Relaxed structures: ScBiSb2Te6

One point defect at a time was put into ScBiSb2Te6: Sb vacancy (site 1 of 2); Sb vacancy (site 2 of 2). The perfect cell has 30 atoms. Its lattice was held, and the atoms relaxed.

ScBiSb2Te6 (Cm), relaxed in r2SCAN+D3(BJ) (our DFT code):
{"group": "Cm", "cell": {"a": 7.382, "b": 4.262, "c": 20.879, "beta": 96.77}, "sites": [["Bi", "2a", 0.3026, 0.5, 0.4061], ["Sb", "2a", 0.1975, 0.5, 0.0934], ["Sb", "2a", 0.3005, 0, 0.9021], ["Sc", "2a", 0.1995, 0, 0.5983], ["Te", "2a", 0.0036, 0.5, 0.5118], ["Te", "2a", 0.1069, 0.5, 0.821], ["Te", "2a", 0.1077, 0, 0.3221], ["Te", "2a", 0.3899, 0.5, 0.6692], ["Te", "2a", 0.3919, 0, 0.1762], ["Te", "2a", 0.4998, 0.5, 0.9996]]}

ScBiSb2Te6 (Cm), relaxed in rVV10 (our DFT code):
{"group": "Cm", "cell": {"a": 7.535, "b": 4.35, "c": 20.786, "beta": 96.94}, "sites": [["Bi", "2a", 0.1979, 0, 0.5963], ["Sb", "2a", 0.2004, 0.5, 0.1005], ["Sb", "2a", 0.3015, 0, 0.9036], ["Sc", "2a", 0.3002, 0.5, 0.4006], ["Te", "2a", 0.1064, 0.5, 0.8185], ["Te", "2a", 0.1095, 0, 0.329], ["Te", "2a", 0.3934, 0.5, 0.682], ["Te", "2a", 0.3944, 0, 0.1832], ["Te", "2a", 0.4965, 0, 0.487], ["Te", "2a", 0.4998, 0.5, 0.9993]]}

ScBiSb2Te6 (Cm), relaxed in LDA (CP2K):
{"group": "Cm", "cell": {"a": 7.325, "b": 4.229, "c": 20.208, "beta": 96.94}, "sites": [["Bi", "2a", 0.3021, 0.5, 0.4033], ["Sb", "2a", 0.1983, 0.5, 0.0964], ["Sb", "2a", 0.2996, 0, 0.9002], ["Sc", "2a", 0.1998, 0, 0.5989], ["Te", "2a", 0.0001, 0, 0.0009], ["Te", "2a", 0.0036, 0.5, 0.5129], ["Te", "2a", 0.1052, 0.5, 0.8162], ["Te", "2a", 0.1062, 0, 0.3163], ["Te", "2a", 0.3911, 0.5, 0.672], ["Te", "2a", 0.3939, 0, 0.1829]]}

A neutral Sb vacancy (site 1 of 2) in ScBiSb2Te6 (Cm), 30-atom cell, spin-polarized, relaxed in r2SCAN+D3(BJ) (our DFT code):
29
Lattice="0 7.3816 0 -6.3927 3.6908 0 2.1309 1.2303 20.7331" pbc="T T T"
Te -6.378 3.732 0.079
Te -2.088 3.683 0.079
Te -4.291 7.365 0.071
Sb -4.214 4.908 1.899
Sb 0.013 4.969 1.899
Sb -2.161 8.595 1.886
Te -0.008 2.456 3.634
Te -2.122 6.163 3.685
Te -4.247 9.844 3.685
Te -2.143 3.681 6.676
Te -4.282 7.37 6.674
Te -0.014 7.376 6.676
Bi -4.278 4.91 8.428
Bi -0.018 4.912 8.428
Bi -2.149 8.602 8.425
Te -0.022 2.448 10.626
Te -2.139 6.14 10.631
Te -4.276 9.841 10.631
Sc -2.147 3.681 12.425
Sc -4.277 7.373 12.402
Sc -0.017 7.372 12.425
Te -4.28 4.926 13.891
Te -0.005 4.903 13.891
Te -2.161 8.594 13.891
Te -0.009 2.455 17.064
Te -2.051 6.139 17.066
Te -4.232 9.917 17.066
Sb -2.094 3.708 18.51
Sb 0.033 7.405 18.51

A neutral Sb vacancy (site 1 of 2) in ScBiSb2Te6 (Cm), 30-atom cell, spin-polarized, relaxed in rVV10 (our DFT code):
29
Lattice="0 7.5345 0 -6.5251 3.7673 0 2.175 1.2558 20.6338" pbc="T T T"
Te -6.516 3.8 0.074
Te -2.142 3.758 0.074
Te -4.4 7.505 0.059
Sb -4.316 5.008 1.923
Sb 0.004 5.061 1.923
Sb -2.221 8.764 1.92
Te -0.023 2.498 3.719
Te -2.177 6.283 3.758
Te -4.347 10.042 3.758
Te -2.186 3.758 6.56
Te -4.37 7.523 6.559
Te -0.013 7.53 6.56
Bi -4.364 5.013 8.342
Bi -0.016 5.016 8.342
Bi -2.191 8.781 8.338
Te -0.024 2.498 10.635
Te -2.181 6.268 10.641
Te -4.363 10.047 10.641
Sc -2.184 3.758 12.41
Sc -4.36 7.529 12.384
Sc -0.013 7.531 12.41
Te -4.363 5.028 13.893
Te -0.002 5.009 13.893
Te -2.203 8.774 13.895
Te 0.121 2.581 16.92
Te -2.173 6.325 16.869
Te -4.31 10.025 16.869
Sb -2.138 3.799 18.316
Sb 0.046 7.55 18.316

A neutral Sb vacancy (site 1 of 2) in ScBiSb2Te6 (Cm), 30-atom cell, spin-polarized, relaxed in LDA (CP2K):
29
Lattice="0 7.3254 0 -6.344 3.6627 0 2.1147 1.2209 20.0604" pbc="T T T"
Te -4.273 7.3 0.047
Te -6.333 3.687 0.068
Te -2.088 3.66 0.068
Sb -4.196 4.87 1.876
Sb 0.005 4.919 1.876
Sb -2.159 8.521 1.86
Te -0.03 2.425 3.633
Te -2.115 6.11 3.673
Te -4.225 9.765 3.673
Te -2.126 3.653 6.342
Te -4.252 7.312 6.34
Te -0.014 7.32 6.342
Bi -4.245 4.871 8.103
Bi -0.019 4.876 8.103
Bi -2.133 8.536 8.097
Te -0.026 2.427 10.336
Te -2.122 6.093 10.343
Te -4.242 9.766 10.343
Sc -4.244 7.317 12.033
Sc -2.126 3.655 12.053
Sc -0.013 7.319 12.053
Te -4.246 4.884 13.529
Te -0.008 4.869 13.529
Te -2.146 8.528 13.526
Te 0.123 2.513 16.439
Te -2.101 6.148 16.401
Te -4.185 9.757 16.401
Sb -2.067 3.693 17.845
Sb 0.05 7.352 17.845

A neutral Sb vacancy (site 2 of 2) in ScBiSb2Te6 (Cm), 30-atom cell, relaxed in r2SCAN+D3(BJ) (our DFT code):
29
Lattice="0 7.3816 0 -6.3927 3.6908 0 2.1309 1.2303 20.7331" pbc="T T T"
Sb -0.038 4.91 2.108
Sb -2.159 8.585 2.108
Te -0.073 2.473 3.596
Te -2.14 6.146 3.594
Te -4.288 9.772 3.596
Te -2.137 3.701 6.61
Te -4.256 7.371 6.61
Te 0.024 7.396 6.615
Bi -4.251 4.927 8.383
Bi 0.004 4.923 8.352
Bi -2.127 8.614 8.352
Te 0.001 2.469 10.576
Te -2.118 6.159 10.576
Te -4.254 9.839 10.576
Sc -2.128 3.695 12.367
Sc -4.257 7.382 12.367
Sc 0.009 7.387 12.372
Te 0.004 4.923 13.844
Te -2.128 8.614 13.844
Te -4.253 4.926 13.853
Te -0.007 2.432 17.063
Te -2.058 6.194 17.128
Te -4.291 9.85 17.063
Sb -2.131 3.645 18.809
Sb -4.302 7.405 18.809
Sb 0.065 7.419 18.857
Te -0.029 4.922 20.679
Te -4.205 4.954 20.715
Te -2.144 8.586 20.679

A neutral Sb vacancy (site 2 of 2) in ScBiSb2Te6 (Cm), 30-atom cell, relaxed in rVV10 (our DFT code):
29
Lattice="0 7.5345 0 -6.5251 3.7673 0 2.175 1.2558 20.6338" pbc="T T T"
Te -6.448 3.812 0.032
Sb -0.031 5.002 2.186
Sb -2.209 8.774 2.186
Te -2.297 6.208 3.641
Te 0.005 2.475 3.703
Te -4.379 10.068 3.703
Te -2.176 3.768 6.461
Te -4.35 7.533 6.461
Te 0.004 7.537 6.476
Bi -0.004 5.017 8.242
Bi -2.182 8.79 8.242
Bi -4.34 5.029 8.261
Te -0.002 2.515 10.543
Te -2.173 6.28 10.539
Te -4.348 10.042 10.543
Sc -2.176 3.772 12.323
Sc -4.347 7.532 12.323
Sc 0.009 7.54 12.33
Te -4.344 5.026 13.821
Te 0.002 5.023 13.809
Te -2.174 8.793 13.809
Te 0.01 2.502 16.918
Te -4.353 10.059 16.918
Te -2.111 6.316 16.983
Sb -2.164 3.722 18.696
Sb -4.384 7.566 18.696
Sb 0.088 7.585 18.742
Te -0.026 5.039 20.627
Te -2.175 8.76 20.627

A neutral Sb vacancy (site 2 of 2) in ScBiSb2Te6 (Cm), 30-atom cell, relaxed in LDA (CP2K):
29
Lattice="0 7.3254 0 -6.344 3.6627 0 2.1147 1.2209 20.0604" pbc="T T T"
Te -2.131 3.675 0.029
Te -4.227 7.305 0.029
Te -6.28 3.7 0.066
Sb -0.028 4.863 2.112
Sb -2.146 8.533 2.112
Te 0.012 2.403 3.643
Te -2.261 6.02 3.554
Te -4.257 9.797 3.643
Te -2.105 3.662 6.226
Te -4.226 7.334 6.226
Te -0.002 7.324 6.248
Bi -4.218 4.89 8.001
Bi -0.003 4.876 7.992
Bi -2.122 8.548 7.992
Te 0.002 2.445 10.243
Te -2.113 6.106 10.239
Te -4.225 9.768 10.243
Sc -2.116 3.669 11.963
Sc -4.224 7.321 11.963
Sc 0.009 7.33 11.972
Te 0.005 4.882 13.438
Te -2.114 8.552 13.438
Te -4.226 4.886 13.451
Te 0.011 2.436 16.454
Te -2.058 6.137 16.515
Te -4.229 9.78 16.454
Sb -2.104 3.623 18.201
Sb -4.258 7.354 18.201
Sb 0.081 7.372 18.241
